Computed properties of Sn5Si9 (R3m)

The starting structure is that of Si (Fd-3m), with 5/14 of the Si replaced by Sn in one ordered arrangement.

Method
Structure relaxed by PBE in a DFT program. Relaxed separately: the machine-learned potential PET-OMAD-S.

Computing times, on virtual CPUs of a shared Intel Xeon (Granite Rapids) server
Method | k-points | One run
PBE | 8×8×8 | 2.9 min on 8 CPUs
PET-OMAD-S | n/a | under 1 s on 1 CPU
One run is the wall time to compute the 14-atom cell from scratch, at fixed geometry with those k-points, plus any analysis of its bands, orbitals and charges, which differs between methods.

The density of states is a broadened average over interpolated bands, and can be 20% or more from the value at the Fermi level itself.

Structure
The crystal is trigonal (R3m). Its primitive cell in extended XYZ format, in Å:
14
Lattice="-2.085 3.6116 0 -4.1702 0.0001 -0.0001 2.0844 -1.2043 23.8625" pbc="T T T"
Si 0 0 2.315
Si -2.085 1.204 1.63
Si -4.17 2.408 5.882
Si -4.17 2.408 8.232
Si -2.085 1.204 11.786
Si -4.171 2.408 16.516
Si -4.171 2.408 18.868
Si -0.001 0 23.119
Si -2.086 1.204 22.433
Sn 0 0 4.945
Sn -2.085 1.204 9.168
Sn 0 0 12.721
Sn 0 0 15.582
Sn -2.086 1.204 19.803

Properties
Method | Formation energy (eV/atom) | Volume per atom (Å³) | Bulk modulus (GPa) | Density of states within 0.4 eV of E_F (states/eV per atom)
PBE | 0.152 | 25.67 | n/a | 0.07
PET-OMAD-S | 0.137 | 24.80 | 64 | n/a

It has no band gap in PBE, and the states at the Fermi level are mainly Si p and Sn p.

Stability
At 0 K, PET-OMAD-S finds no imaginary vibration in a supercell of 56 atoms. In PBE it is unstable against its elements.